Relaxed structures: HfB2

In HfB2, a fraction x of the Hf atoms was replaced by V. Every composition used one cell of 6 atoms with 2 of these sites, and the atoms and the lattice relaxed.

HfB2 (P6/mmm), relaxed in PBE (GPAW):
{"group": "P6/mmm", "cell": {"a": 3.147, "c": 3.494}, "sites": [["B", "2d", "1/3", "2/3", 0.5], ["Hf", "1a", 0, 0, 0]]}

VB2 (Cmmm), relaxed in PBE (GPAW):
{"group": "Cmmm", "cell": {"a": 2.998, "b": 5.195, "c": 3.037}, "sites": [["B", "4j", 0, 0.3334, 0.5], ["V", "2a", 0, 0, 0]]}
